Relaxed structures: Co2Pt3Ni4

Films of Co2Pt3Ni4 were cut with (001) or (100) faces. Each has the bulk's composition, and bare surfaces. Indices refer to the conventional cell of the ordered crystal (C2/m). The in-plane lattice was held at the bulk's, and all atoms relaxed.

The (001) surface of Co2Pt3Ni4 (C2/m), 11.1 Å film, spin-polarized, relaxed in r2SCAN:
18
Lattice="3.5954 0 0 -1.7977 5.5131 0 0 0 22.2571" pbc="T T F"
Pt 1.798 5.447 6.429
Ni 1.798 1.878 6.572
Ni 0 3.633 6.608
Pt 0 1.796 8.347
Co 1.798 3.707 8.282
Co 0 5.445 8.283
Ni 0 0 10.188
Ni 1.798 1.751 10.202
Pt 0 3.725 10.19
Pt 0 1.76 12.067
Ni 1.798 3.733 12.055
Ni 0 5.484 12.069
Pt 0 3.688 13.91
Co 0 0.039 13.974
Co 1.798 1.778 13.975
Ni 0 1.851 15.649
Ni 1.798 3.607 15.685
Pt 1.798 0.038 15.828

The (001) surface of Co2Pt3Ni4 (C2/m), 11.1 Å film, spin-polarized, relaxed in PBEsol:
18
Lattice="3.5828 0 0 -1.7914 5.4824 0 0 0 22.2571" pbc="T T F"
Pt 1.791 5.428 6.504
Ni 1.791 1.864 6.616
Ni 0 3.639 6.659
Co 1.791 3.7 8.328
Co 0 5.429 8.338
Pt 0 1.816 8.361
Ni 0 0.005 10.177
Ni 1.791 1.764 10.197
Pt 0 3.709 10.205
Pt 0 1.745 12.052
Ni 1.791 3.69 12.06
Ni 0 5.449 12.08
Co 0 0.025 13.919
Co 1.791 1.754 13.929
Pt 0 3.638 13.896
Ni 0 1.815 15.598
Ni 1.791 3.59 15.641
Pt 1.791 0.026 15.753

The (100) surface of Co2Pt3Ni4 (C2/m), 10.4 Å film, spin-polarized, relaxed in r2SCAN:
18
Lattice="3.5954 0 0 0 5.8963 0 0 0 22.7893" pbc="T T F"
Ni 1.798 2.996 6.613
Co 0 4.707 7.057
Pt 1.798 0.622 7.486
Ni 0 2.388 8.13
Pt 1.798 4.166 8.79
Ni 0 0.031 9.364
Pt 1.798 1.776 9.979
Co 0 3.593 10.609
Ni 1.798 5.361 11.082
Ni 0 1.258 11.707
Co 1.798 3.027 12.18
Pt 0 4.843 12.811
Ni 1.798 0.692 13.425
Pt 0 2.454 13.999
Ni 1.798 4.232 14.659
Pt 0 0.101 15.304
Co 1.798 1.912 15.733
Ni 0 3.624 16.176

The (100) surface of Co2Pt3Ni4 (C2/m), 10.4 Å film, spin-polarized, relaxed in PBEsol:
18
Lattice="3.5828 0 0 0 5.838 0 0 0 22.7893" pbc="T T F"
Ni 1.791 3.021 6.653
Co 0 4.659 7.125
Pt 1.791 0.639 7.491
Ni 0 2.399 8.181
Pt 1.791 4.162 8.817
Ni 0 0.052 9.377
Pt 1.791 1.778 9.986
Co 0 3.564 10.609
Ni 1.791 5.306 11.092
Ni 0 1.248 11.697
Co 1.791 2.99 12.18
Pt 0 4.776 12.803
Ni 1.791 0.664 13.413
Pt 0 2.392 13.972
Ni 1.791 4.155 14.608
Pt 0 0.077 15.298
Co 1.791 1.895 15.664
Ni 0 3.533 16.136
